Relaxed structures: GeS2

Biaxial strain was applied to GeS2 in the (0001) plane. Positive strain is tensile. The atoms and the rest of the lattice relaxed, so that the only stress is the imposed one.

GeS2 (P3121), relaxed in HISS (our DFT code):
{"group": "P3_121", "cell": {"a": 5.856, "c": 6.949}, "sites": [["Ge", "3a", 0, 0.4554, "2/3"], ["S", "6c", 0.0485, 0.6819, 0.4009]]}

GeS2 (P3121), relaxed in optB88-vdW (CP2K):
{"group": "P3_121", "cell": {"a": 5.863, "c": 7.063}, "sites": [["Ge", "3a", 0, 0.4532, "2/3"], ["S", "6c", 0.0343, 0.6774, 0.3967]]}

GeS2 (P3121), -1.5% biaxial strain in the (0001) plane, relaxed in HSE06 (our DFT code):
{"group": "P3_121", "cell": {"a": 5.825, "c": 7.04}, "sites": [["Ge", "3a", 0, 0.4553, "2/3"], ["S", "6c", 0.0431, 0.6795, 0.4005]]}

GeS2 (P3121), -1.5% biaxial strain in the (0001) plane, relaxed in PBEsol (our DFT code):
{"group": "P3_121", "cell": {"a": 5.72, "c": 6.976}, "sites": [["Ge", "3a", 0, 0.4525, "2/3"], ["S", "6c", 0.0291, 0.6716, 0.3945]]}

GeS2 (P3121), -1.5% biaxial strain in the (0001) plane, relaxed in r2SCAN (our DFT code):
{"group": "P3_121", "cell": {"a": 5.794, "c": 7.044}, "sites": [["Ge", "3a", 0, 0.4534, "2/3"], ["S", "6c", 0.0387, 0.6781, 0.4004]]}

GeS2 (P3121), -1.5% biaxial strain in the (0001) plane, relaxed in HISS (our DFT code):
{"group": "P3_121", "cell": {"a": 5.768, "c": 6.979}, "sites": [["Ge", "3a", 0, 0.4543, "2/3"], ["S", "6c", 0.0417, 0.6791, 0.401]]}

GeS2 (P3121), -1.5% biaxial strain in the (0001) plane, relaxed in optB88-vdW (CP2K):
{"group": "P3_121", "cell": {"a": 5.775, "c": 7.093}, "sites": [["Ge", "3a", 0, 0.4526, "2/3"], ["S", "6c", 0.0279, 0.6753, 0.3971]]}

GeS2 (P3121), -0.75% biaxial strain in the (0001) plane, relaxed in HSE06 (our DFT code):
{"group": "P3_121", "cell": {"a": 5.869, "c": 7.024}, "sites": [["Ge", "3a", 0, 0.4559, "2/3"], ["S", "6c", 0.0465, 0.6809, 0.4005]]}

GeS2 (P3121), -0.75% biaxial strain in the (0001) plane, relaxed in PBEsol (our DFT code):
{"group": "P3_121", "cell": {"a": 5.763, "c": 6.966}, "sites": [["Ge", "3a", 0, 0.4528, "2/3"], ["S", "6c", 0.0327, 0.6727, 0.3944]]}

GeS2 (P3121), -0.75% biaxial strain in the (0001) plane, relaxed in r2SCAN (our DFT code):
{"group": "P3_121", "cell": {"a": 5.839, "c": 7.03}, "sites": [["Ge", "3a", 0, 0.4539, "2/3"], ["S", "6c", 0.0421, 0.6794, 0.4003]]}

GeS2 (P3121), -0.75% biaxial strain in the (0001) plane, relaxed in HISS (our DFT code):
{"group": "P3_121", "cell": {"a": 5.812, "c": 6.964}, "sites": [["Ge", "3a", 0, 0.4548, "2/3"], ["S", "6c", 0.0451, 0.6805, 0.4009]]}

GeS2 (P3121), -0.75% biaxial strain in the (0001) plane, relaxed in optB88-vdW (CP2K):
{"group": "P3_121", "cell": {"a": 5.819, "c": 7.077}, "sites": [["Ge", "3a", 0, 0.4528, "2/3"], ["S", "6c", 0.0311, 0.6763, 0.3969]]}

GeS2 (P3121), +0.75% biaxial strain in the (0001) plane, relaxed in HSE06 (our DFT code):
{"group": "P3_121", "cell": {"a": 5.958, "c": 6.995}, "sites": [["Ge", "3a", 0, 0.4573, "2/3"], ["S", "6c", 0.0533, 0.6841, 0.4005]]}

GeS2 (P3121), +0.75% biaxial strain in the (0001) plane, relaxed in PBEsol (our DFT code):
{"group": "P3_121", "cell": {"a": 5.85, "c": 6.944}, "sites": [["Ge", "3a", 0, 0.4538, "2/3"], ["S", "6c", 0.0397, 0.6752, 0.3943]]}

GeS2 (P3121), +0.75% biaxial strain in the (0001) plane, relaxed in r2SCAN (our DFT code):
{"group": "P3_121", "cell": {"a": 5.927, "c": 7.002}, "sites": [["Ge", "3a", 0, 0.4552, "2/3"], ["S", "6c", 0.0488, 0.6822, 0.4002]]}

GeS2 (P3121), +0.75% biaxial strain in the (0001) plane, relaxed in HISS (our DFT code):
{"group": "P3_121", "cell": {"a": 5.899, "c": 6.934}, "sites": [["Ge", "3a", 0, 0.4561, "2/3"], ["S", "6c", 0.0518, 0.6835, 0.4009]]}

GeS2 (P3121), +0.75% biaxial strain in the (0001) plane, relaxed in optB88-vdW (CP2K):
{"group": "P3_121", "cell": {"a": 5.907, "c": 7.048}, "sites": [["Ge", "3a", 0, 0.4537, "2/3"], ["S", "6c", 0.0375, 0.6785, 0.3966]]}

GeS2 (P3121), +1.5% biaxial strain in the (0001) plane, relaxed in HSE06 (our DFT code):
{"group": "P3_121", "cell": {"a": 6.002, "c": 6.979}, "sites": [["Ge", "3a", 0, 0.4581, "2/3"], ["S", "6c", 0.0567, 0.6859, 0.4006]]}

GeS2 (P3121), +1.5% biaxial strain in the (0001) plane, relaxed in PBEsol (our DFT code):
{"group": "P3_121", "cell": {"a": 5.894, "c": 6.932}, "sites": [["Ge", "3a", 0, 0.4544, "2/3"], ["S", "6c", 0.0431, 0.6767, 0.3943]]}

GeS2 (P3121), +1.5% biaxial strain in the (0001) plane, relaxed in r2SCAN (our DFT code):
{"group": "P3_121", "cell": {"a": 5.971, "c": 6.988}, "sites": [["Ge", "3a", 0, 0.456, "2/3"], ["S", "6c", 0.0521, 0.6837, 0.4002]]}

GeS2 (P3121), +1.5% biaxial strain in the (0001) plane, relaxed in HISS (our DFT code):
{"group": "P3_121", "cell": {"a": 5.943, "c": 6.919}, "sites": [["Ge", "3a", 0, 0.4569, "2/3"], ["S", "6c", 0.0552, 0.6851, 0.4009]]}

GeS2 (P3121), +1.5% biaxial strain in the (0001) plane, relaxed in optB88-vdW (CP2K):
{"group": "P3_121", "cell": {"a": 5.951, "c": 7.034}, "sites": [["Ge", "3a", 0, 0.4542, "2/3"], ["S", "6c", 0.0408, 0.6797, 0.3964]]}

GeS2 (P3121), +1.5% biaxial strain in the (0001) plane, other dimensions held, relaxed in HSE06 (our DFT code):
{"group": "P3_121", "cell": {"a": 6.002, "c": 7.01}, "sites": [["Ge", "3a", 0, 0.4585, "2/3"], ["S", "6c", 0.0572, 0.6858, 0.4011]]}

GeS2 (P3121), +1.5% biaxial strain in the (0001) plane, other dimensions held, relaxed in PBEsol (our DFT code):
{"group": "P3_121", "cell": {"a": 5.894, "c": 6.955}, "sites": [["Ge", "3a", 0, 0.4548, "2/3"], ["S", "6c", 0.0436, 0.6766, 0.3947]]}

GeS2 (P3121), +1.5% biaxial strain in the (0001) plane, other dimensions held, relaxed in r2SCAN (our DFT code):
{"group": "P3_121", "cell": {"a": 5.971, "c": 7.015}, "sites": [["Ge", "3a", 0, 0.4564, "2/3"], ["S", "6c", 0.0526, 0.6836, 0.4006]]}

GeS2 (P3121), +1.5% biaxial strain in the (0001) plane, other dimensions held, relaxed in HISS (our DFT code):
{"group": "P3_121", "cell": {"a": 5.943, "c": 6.945}, "sites": [["Ge", "3a", 0, 0.4572, "2/3"], ["S", "6c", 0.0556, 0.685, 0.4013]]}

GeS2 (P3121), +1.5% biaxial strain in the (0001) plane, other dimensions held, relaxed in optB88-vdW (CP2K):
{"group": "P3_121", "cell": {"a": 5.951, "c": 7.063}, "sites": [["Ge", "3a", 0, 0.4546, "2/3"], ["S", "6c", 0.0412, 0.6796, 0.3968]]}
